Relaxed structures: Ti3Nb2Al2C3

The amount of Zr in Ti3Nb2Al2C3 was varied, by putting it in place of one Nb atom (site 2 of 2) in cells of 30 and 20 atoms. In each cell the atoms and the lattice relaxed.

Zr substituting for Nb (site 2 of 2) in Ti3Nb2Al2C3 (R3m), 16.7% Zr, relaxed in r2SCAN:
30
Lattice="0 5.3699 0 4.6505 2.6849 0 1.5499 -0.8948 -16.3033" pbc="T T T"
C 3.083 1.8 -16.215
C 1.566 4.485 -16.214
C 4.65 4.456 -16.214
Ti 1.535 2.694 -15.101
Ti 4.65 2.667 -15.1
Ti 3.115 5.379 -15.1
Al 1.549 0.895 -12.851
Al 3.1 3.581 -12.851
Al 4.652 6.264 -12.841
Nb 1.551 2.684 -10.593
Nb 4.65 2.685 -10.593
Nb 3.1 5.37 -10.593
C 3.101 1.79 -9.392
C 1.55 4.475 -9.395
C 4.65 4.476 -9.395
Ti 1.554 0.897 -8.152
Ti 3.1 3.576 -8.152
Ti 4.646 6.267 -8.152
C 1.559 2.68 -6.841
C 4.642 2.68 -6.841
C 3.1 5.38 -6.841
Ti 1.55 4.475 -5.806
Ti 4.65 4.475 -5.806
Ti 3.1 1.79 -5.736
Al 1.414 0.817 -3.523
Al 3.1 3.736 -3.523
Al 4.787 6.186 -3.523
Zr 3.1 1.79 -1.313
Nb 1.55 4.475 -1.175
Nb 4.65 4.475 -1.175

Zr substituting for Nb (site 2 of 2) in Ti3Nb2Al2C3 (R3m), 16.7% Zr, relaxed in PBEsol:
30
Lattice="0 5.3392 -0.0001 4.6239 2.6696 0.0001 1.541 -0.8897 -16.1895" pbc="T T T"
C 3.066 1.789 -16.105
C 4.624 4.431 -16.105
C 1.557 4.459 -16.105
Ti 1.527 2.678 -14.995
Ti 4.624 2.653 -14.995
Ti 3.097 5.348 -14.995
Al 1.54 0.89 -12.762
Al 3.082 3.561 -12.762
Al 4.625 6.229 -12.752
Nb 1.542 2.669 -10.51
Nb 4.624 2.67 -10.51
Nb 3.082 5.339 -10.51
C 3.083 1.779 -9.323
C 1.541 4.449 -9.325
C 4.624 4.45 -9.325
Ti 1.544 0.892 -8.092
Ti 3.082 3.556 -8.092
Ti 4.621 6.231 -8.093
C 1.548 2.666 -6.799
C 4.617 2.666 -6.799
C 3.082 5.348 -6.799
Ti 1.541 4.449 -5.768
Ti 4.624 4.45 -5.768
Ti 3.082 1.78 -5.71
Al 1.431 0.826 -3.504
Al 3.082 3.687 -3.504
Al 4.735 6.165 -3.504
Zr 3.082 1.78 -1.289
Nb 1.541 4.449 -1.164
Nb 4.624 4.449 -1.164

Zr substituting for Nb (site 2 of 2) in Ti3Nb2Al2C3 (R3m), 25% Zr, relaxed in r2SCAN:
20
Lattice="1.5528 2.6896 0 -1.5528 2.6896 0 1.5528 -0.8965 32.7301" pbc="T T T"
C 1.553 2.69 0.035
Ti 0 3.586 1.16
Al 0 1.793 3.408
Nb 0 3.586 5.662
C 1.553 2.69 6.859
Ti 0 1.793 8.097
C 0 3.586 9.411
Ti 1.553 2.69 10.459
Al 0 1.793 12.739
Zr 1.553 2.69 15.182
C 1.553 0.897 16.558
Ti 0 1.793 17.652
Al 1.553 2.69 19.914
Nb 0 1.793 22.179
C 1.553 0.897 23.37
Ti 1.553 2.69 24.617
C 0 1.793 25.92
Ti 1.553 0.897 26.981
Al 1.553 2.69 29.238
Nb 1.553 0.897 31.494

Zr substituting for Nb (site 2 of 2) in Ti3Nb2Al2C3 (R3m), 25% Zr, relaxed in PBEsol:
20
Lattice="1.544 2.6743 0 -1.544 2.6743 0 1.544 -0.8914 32.5024" pbc="T T T"
C 1.544 2.674 0.031
Ti 0 3.566 1.148
Al 0 1.783 3.383
Nb 0 3.566 5.632
C 1.544 2.674 6.815
Ti 0 1.783 8.043
C 0 3.566 9.339
Ti 1.544 2.674 10.38
Al 0 1.783 12.647
Zr 1.544 2.674 15.082
C 1.544 0.891 16.442
Ti 0 1.783 17.532
Al 1.544 2.674 19.775
Nb 0 1.783 22.036
C 1.544 0.891 23.213
Ti 1.544 2.674 24.448
C 0 1.783 25.735
Ti 1.544 0.891 26.785
Al 1.544 2.674 29.028
Nb 1.544 0.891 31.279
